Relaxed structures: SiC7

Biaxial strain was applied to SiC7 in the (001) plane. Positive strain is tensile. The atoms and the rest of the lattice relaxed, so that the only stress is the imposed one.

SiC7 (P-43m), +0.8% biaxial strain in the (001) plane, relaxed in PBE (ABINIT):
{"group": "P-42m", "cell": {"a": 3.842, "c": 3.799}, "sites": [["C", "1b", 0.5, 0.5, 0.5], ["C", "2e", 0, 0.5, 0], ["C", "4n", 0.2672, 0.2672, 0.2336], ["Si", "1c", 0, 0, 0.5]]}

SiC7 (P-43m), +1.6% biaxial strain in the (001) plane, relaxed in PBE (ABINIT):
{"group": "P-42m", "cell": {"a": 3.872, "c": 3.787}, "sites": [["C", "1b", 0.5, 0.5, 0.5], ["C", "2e", 0, 0.5, 0], ["C", "4n", 0.2673, 0.2673, 0.2343], ["Si", "1c", 0, 0, 0.5]]}

SiC7 (P-43m), +2.4% biaxial strain in the (001) plane, relaxed in PBE (ABINIT):
{"group": "P-42m", "cell": {"a": 3.903, "c": 3.775}, "sites": [["C", "1b", 0.5, 0.5, 0.5], ["C", "2e", 0, 0.5, 0], ["C", "4n", 0.2674, 0.2674, 0.235], ["Si", "1c", 0, 0, 0.5]]}

SiC7 (P-43m), +2.4% biaxial strain in the (001) plane, other dimensions held, relaxed in PBE (ABINIT):
{"group": "P-42m", "cell": {"a": 3.903, "c": 3.811}, "sites": [["C", "1b", 0.5, 0.5, 0.5], ["C", "2e", 0, 0.5, 0], ["C", "4n", 0.2671, 0.2671, 0.2347], ["Si", "1c", 0, 0, 0.5]]}
